Relaxed structures: Ga4TeSeS2

In a sheet of Ga4TeSeS2, one Se atom in 4 was replaced by As, Br or Sb. All runs used one cell of 32 atoms, in which the atoms and the in-plane lattice relaxed.

A sheet of Ga4TeSeS2, relaxed in r2SCAN:
32
Lattice="7.5409 6.4863 0 -7.5409 6.4863 0 0 0 18.0874" pbc="T T F"
Se -3.77 4.325 6.546
Se 0 4.325 6.546
Se 3.77 4.325 6.546
Se 0 10.811 6.546
S -5.656 7.572 6.723
S -1.885 7.572 6.723
S 1.885 7.572 6.723
S 5.656 7.572 6.723
Ga 0 0.029 7.714
Ga -1.885 3.225 7.706
Ga 1.885 3.225 7.706
Ga -3.77 6.515 7.714
Ga 0 6.515 7.714
Ga 3.77 6.515 7.714
Ga -1.885 9.711 7.706
Ga 1.885 9.711 7.706
Ga -1.885 3.293 10.146
Ga 1.885 3.293 10.146
Ga -1.885 9.779 10.146
Ga 1.885 9.779 10.146
Ga -3.77 6.43 10.151
Ga 0 6.43 10.151
Ga 3.77 6.43 10.151
Ga 0 12.916 10.151
S -3.77 4.325 11.127
S 0 4.325 11.127
S 3.77 4.325 11.127
S 0 10.811 11.127
Te -5.656 7.558 11.562
Te -1.885 7.558 11.562
Te 1.885 7.558 11.562
Te 5.656 7.558 11.562

A sheet of Ga4TeSeS2, relaxed in PBEsol:
32
Lattice="7.4811 6.4362 0 -7.4811 6.4362 0 0 0 18.0874" pbc="T T F"
Se -3.741 4.29 6.532
Se 0 4.29 6.532
Se 3.741 4.29 6.532
Se 0 10.726 6.532
S -5.611 7.515 6.707
S -1.87 7.515 6.707
S 1.87 7.515 6.707
S 5.611 7.515 6.707
Ga 0 0.028 7.714
Ga -1.87 3.201 7.714
Ga 1.87 3.201 7.714
Ga -3.741 6.464 7.714
Ga 0 6.464 7.714
Ga 3.741 6.464 7.714
Ga -1.87 9.638 7.714
Ga 1.87 9.638 7.714
Ga -1.87 3.268 10.147
Ga 1.87 3.268 10.147
Ga -3.741 6.381 10.143
Ga 0 6.381 10.143
Ga 3.741 6.381 10.143
Ga -1.87 9.704 10.147
Ga 1.87 9.704 10.147
Ga 0 12.817 10.143
S -3.741 4.292 11.148
S 0 4.292 11.148
S 3.741 4.292 11.148
S 0 10.728 11.148
Te -5.611 7.498 11.572
Te -1.87 7.498 11.572
Te 1.87 7.498 11.572
Te 5.611 7.498 11.572

A sheet of Ga4TeSeS2, relaxed in r2SCAN+D4:
32
Lattice="7.5089 6.4575 0 -7.5089 6.4575 0 0 0 18.0874" pbc="T T F"
Se -3.754 4.305 6.547
Se 0 4.305 6.547
Se 3.754 4.305 6.547
Se 0 10.763 6.547
S -5.632 7.538 6.721
S -1.877 7.538 6.721
S 1.877 7.538 6.721
S 5.632 7.538 6.721
Ga 0 0.029 7.716
Ga -1.877 3.21 7.711
Ga 1.877 3.21 7.711
Ga -3.754 6.487 7.716
Ga 0 6.487 7.716
Ga 3.754 6.487 7.716
Ga -1.877 9.668 7.711
Ga 1.877 9.668 7.711
Ga -1.877 3.277 10.144
Ga 1.877 3.277 10.144
Ga -3.754 6.404 10.146
Ga 0 6.404 10.146
Ga 3.754 6.404 10.146
Ga -1.877 9.735 10.144
Ga 1.877 9.735 10.144
Ga 0 12.861 10.146
S -3.754 4.306 11.127
S 0 4.306 11.127
S 3.754 4.306 11.127
S 0 10.763 11.127
Te -5.632 7.524 11.564
Te -1.877 7.524 11.564
Te 1.877 7.524 11.564
Te 5.632 7.524 11.564

As substituting for Se in a sheet of Ga4TeSeS2, 1 in 4, spin-polarized, relaxed in r2SCAN:
32
Lattice="7.5753 6.5153 0 -7.5753 6.5153 0 0 0 18.0874" pbc="T T F"
Se -3.811 4.343 6.56
Se 3.811 4.343 6.56
Se 0 10.86 6.556
As 0 4.345 6.665
S -5.666 7.573 6.741
S -1.905 7.64 6.746
S 1.905 7.64 6.746
S 5.666 7.573 6.741
Ga 0 0.019 7.719
Ga -1.901 3.225 7.654
Ga 1.901 3.225 7.654
Ga -3.777 6.537 7.719
Ga 3.777 6.537 7.719
Ga 0 6.558 7.663
Ga -1.888 9.774 7.721
Ga 1.888 9.774 7.721
Ga -1.911 3.299 10.124
Ga 1.911 3.299 10.124
Ga 0 6.47 10.133
Ga -3.785 6.454 10.152
Ga 3.785 6.454 10.152
Ga -1.885 9.834 10.156
Ga 1.885 9.834 10.156
Ga 0 12.966 10.157
S -3.786 4.344 11.123
S 0 4.34 11.062
S 3.786 4.344 11.123
S 0 10.864 11.15
Te -5.68 7.591 11.552
Te -1.894 7.593 11.552
Te 1.894 7.593 11.552
Te 5.68 7.591 11.552

As substituting for Se in a sheet of Ga4TeSeS2, 1 in 4, spin-polarized, relaxed in PBEsol:
32
Lattice="7.4692 6.4729 0 -7.4692 6.4729 0 0 0 18.0874" pbc="T T F"
As 0 4.314 6.529
Se 0 10.782 6.547
Se -3.76 4.316 6.556
Se 3.76 4.316 6.556
S -5.594 7.531 6.734
S 5.594 7.531 6.734
S -1.883 7.595 6.741
S 1.883 7.595 6.741
Ga 0 6.467 7.636
Ga 0 0.013 7.716
Ga -1.834 3.23 7.651
Ga 1.834 3.23 7.651
Ga -3.729 6.494 7.715
Ga 3.729 6.494 7.715
Ga -1.862 9.709 7.742
Ga 1.862 9.709 7.742
Ga -1.89 3.277 10.109
Ga 1.89 3.277 10.109
Ga -3.735 6.398 10.14
Ga 0 6.421 10.095
Ga 3.735 6.398 10.14
Ga 0 12.863 10.147
Ga -1.857 9.77 10.17
Ga 1.857 9.77 10.17
S 0 4.317 11.075
S -3.733 4.319 11.162
S 3.733 4.319 11.162
S 0 10.797 11.2
Te -1.864 7.545 11.58
Te 1.864 7.545 11.58
Te -5.601 7.553 11.578
Te 5.601 7.553 11.578

Br substituting for Se in a sheet of Ga4TeSeS2, 1 in 4, relaxed in r2SCAN:
32
Lattice="7.6042 6.5361 0 -7.6042 6.5361 0 0 0 18.0874" pbc="T T F"
Se -3.807 4.343 6.515
Se 3.807 4.343 6.515
Se 0 10.885 6.557
Br 0 4.317 6.711
S -5.685 7.608 6.693
S -1.907 7.643 6.693
S 1.907 7.643 6.693
S 5.685 7.608 6.693
Ga 0 0.029 7.681
Ga -3.784 6.552 7.684
Ga 3.784 6.552 7.684
Ga -1.906 9.782 7.706
Ga 1.906 9.782 7.706
Ga -2.144 3.091 7.796
Ga 2.144 3.091 7.796
Ga 0 6.788 7.75
Ga -3.797 6.494 10.128
Ga 3.797 6.494 10.128
Ga -1.911 9.879 10.147
Ga 1.911 9.879 10.147
Ga 0 13.024 10.12
Ga -1.94 3.328 10.206
Ga 1.94 3.328 10.206
Ga 0 6.519 10.167
S 0 4.373 11.048
S -3.814 4.387 11.135
S 3.814 4.387 11.135
S 0 10.909 11.09
Te -5.706 7.599 11.543
Te -1.912 7.631 11.543
Te 1.912 7.631 11.543
Te 5.706 7.599 11.543

Br substituting for Se in a sheet of Ga4TeSeS2, 1 in 4, relaxed in PBEsol:
32
Lattice="7.5389 6.4918 0 -7.5389 6.4918 0 0 0 18.0874" pbc="T T F"
Se -3.774 4.313 6.498
Se 3.774 4.313 6.498
Se 0 10.806 6.546
Br 0 4.282 6.738
S -5.638 7.557 6.673
S -1.898 7.595 6.671
S 1.898 7.595 6.671
S 5.638 7.557 6.673
Ga 0 0.027 7.675
Ga -3.754 6.506 7.678
Ga 3.754 6.506 7.678
Ga 0 6.743 7.743
Ga -1.894 9.713 7.713
Ga 1.894 9.713 7.713
Ga -2.13 3.067 7.809
Ga 2.13 3.067 7.809
Ga -3.766 6.452 10.115
Ga 3.766 6.452 10.115
Ga -1.897 9.811 10.147
Ga 1.897 9.811 10.147
Ga 0 12.936 10.107
Ga -1.927 3.303 10.215
Ga 1.927 3.303 10.215
Ga 0 6.483 10.156
S 0 4.35 11.064
S 0 10.837 11.106
S -3.785 4.366 11.157
S 3.785 4.366 11.157
Te -5.658 7.541 11.555
Te 5.658 7.541 11.555
Te -1.898 7.579 11.553
Te 1.898 7.579 11.553

Sb substituting for Se in a sheet of Ga4TeSeS2, 1 in 4, spin-polarized, relaxed in r2SCAN:
32
Lattice="7.618 6.5522 0 -7.618 6.5522 0 0 0 18.0874" pbc="T T F"
Sb 0 4.366 6.447
Se -3.862 4.369 6.57
Se 3.862 4.369 6.57
Se 0 10.922 6.575
S -5.676 7.572 6.757
S 5.676 7.572 6.757
S -1.935 7.729 6.769
S 1.935 7.729 6.769
Ga -1.977 3.193 7.643
Ga 1.977 3.193 7.643
Ga 0 6.679 7.647
Ga 0 0.008 7.735
Ga -3.784 6.559 7.737
Ga 3.784 6.559 7.737
Ga -1.893 9.857 7.747
Ga 1.893 9.857 7.747
Ga -1.933 3.312 10.11
Ga 1.933 3.312 10.11
Ga 0 6.512 10.117
Ga -3.8 6.482 10.169
Ga 3.8 6.482 10.169
Ga -1.894 9.901 10.18
Ga 1.894 9.901 10.18
Ga 0 13.036 10.174
S 0 4.363 11.015
S -3.8 4.366 11.134
S 3.8 4.366 11.134
S 0 10.932 11.173
Te -5.709 7.637 11.546
Te -1.897 7.634 11.547
Te 1.897 7.634 11.547
Te 5.709 7.637 11.546

Sb substituting for Se in a sheet of Ga4TeSeS2, 1 in 4, spin-polarized, relaxed in PBEsol:
32
Lattice="7.5609 6.5051 0 -7.5609 6.5051 0 0 0 18.0874" pbc="T T F"
Sb 0 4.335 6.405
Se -3.832 4.337 6.562
Se 3.832 4.337 6.562
Se 0 10.84 6.56
S -5.637 7.516 6.747
S 5.637 7.516 6.747
S -1.922 7.678 6.763
S 1.922 7.678 6.763
Ga -1.948 3.177 7.644
Ga 1.948 3.177 7.644
Ga 0 6.617 7.64
Ga 0 0.004 7.736
Ga -3.755 6.512 7.739
Ga 3.755 6.512 7.739
Ga -1.877 9.792 7.76
Ga 1.877 9.792 7.76
Ga -1.924 3.285 10.106
Ga 1.924 3.285 10.106
Ga 0 6.47 10.105
Ga -3.775 6.436 10.163
Ga 3.775 6.436 10.163
Ga -1.876 9.833 10.186
Ga 1.876 9.833 10.186
Ga 0 12.937 10.168
S 0 4.33 11.016
S -3.772 4.334 11.154
S 3.772 4.334 11.154
S 0 10.855 11.203
Te -5.668 7.581 11.556
Te -1.883 7.577 11.554
Te 1.883 7.577 11.554
Te 5.668 7.581 11.556

Sb substituting for Se in a sheet of Ga4TeSeS2, 1 in 4, spin-polarized, relaxed in r2SCAN+D4:
32
Lattice="7.5867 6.5243 0 -7.5867 6.5243 0 0 0 18.0874" pbc="T T F"
Sb 0 4.35 6.456
Se -3.846 4.35 6.569
Se 3.846 4.35 6.569
Se 0 10.875 6.575
S -5.653 7.538 6.755
S 5.653 7.538 6.755
S -1.927 7.696 6.767
S 1.927 7.696 6.767
Ga -1.971 3.177 7.648
Ga 1.971 3.177 7.648
Ga 0 0.008 7.735
Ga -3.767 6.531 7.738
Ga 3.767 6.531 7.738
Ga 0 6.654 7.654
Ga -1.886 9.816 7.751
Ga 1.886 9.816 7.751
Ga -1.926 3.296 10.108
Ga 1.926 3.296 10.108
Ga 0 6.489 10.115
Ga -3.784 6.456 10.164
Ga 3.784 6.456 10.164
Ga -1.886 9.858 10.178
Ga 1.886 9.858 10.178
Ga 0 12.982 10.168
S 0 4.344 11.012
S -3.784 4.347 11.134
S 3.784 4.347 11.134
S 0 10.886 11.172
Te -5.687 7.604 11.546
Te -1.89 7.601 11.549
Te 1.89 7.601 11.549
Te 5.687 7.604 11.546
